Relaxed structures: IrMn

Biaxial strain was applied to IrMn in the (001) plane. Positive strain is tensile. Indices refer to the conventional cell of the ordered crystal (C2/m). On the cubic axes of the simpler crystal in which Mn and Ir aren't told apart, (001) is of the type {111}. The atoms and the rest of the lattice relaxed, so that the only stress is the imposed one.

IrMn (C2/m), spin-polarized, relaxed in PBEsol (VASP):
{"group": "C2/m", "cell": {"a": 4.613, "b": 2.683, "c": 4.481, "beta": 110.16}, "sites": [["Ir", "2a", 0, 0, 0], ["Mn", "2d", 0, 0.5, 0.5]]}

IrMn (C2/m), -1.5% biaxial strain in the (001) plane, spin-polarized, relaxed in PBEsol (VASP):
{"group": "C2/m", "cell": {"a": 4.544, "b": 2.643, "c": 4.498, "beta": 109.85}, "sites": [["Ir", "2a", 0, 0, 0], ["Mn", "2d", 0, 0.5, 0.5]]}

IrMn (C2/m), -0.75% biaxial strain in the (001) plane, spin-polarized, relaxed in PBEsol (VASP):
{"group": "C2/m", "cell": {"a": 4.578, "b": 2.663, "c": 4.489, "beta": 110.01}, "sites": [["Ir", "2a", 0, 0, 0], ["Mn", "2d", 0, 0.5, 0.5]]}

IrMn (C2/m), +0.75% biaxial strain in the (001) plane, spin-polarized, relaxed in PBEsol (VASP):
{"group": "C2/m", "cell": {"a": 4.647, "b": 2.703, "c": 4.471, "beta": 110.32}, "sites": [["Ir", "2a", 0, 0, 0], ["Mn", "2d", 0, 0.5, 0.5]]}

IrMn (C2/m), +1.5% biaxial strain in the (001) plane, spin-polarized, relaxed in PBEsol (VASP):
{"group": "C2/m", "cell": {"a": 4.682, "b": 2.723, "c": 4.461, "beta": 110.48}, "sites": [["Ir", "2a", 0, 0, 0], ["Mn", "2d", 0, 0.5, 0.5]]}

IrMn (C2/m), +1.5% biaxial strain in the (001) plane, other dimensions held, spin-polarized, relaxed in PBEsol (VASP):
{"group": "C2/m", "cell": {"a": 4.682, "b": 2.723, "c": 4.489, "beta": 110.44}, "sites": [["Ir", "2a", 0, 0, 0], ["Mn", "2d", 0, 0.5, 0.5]]}
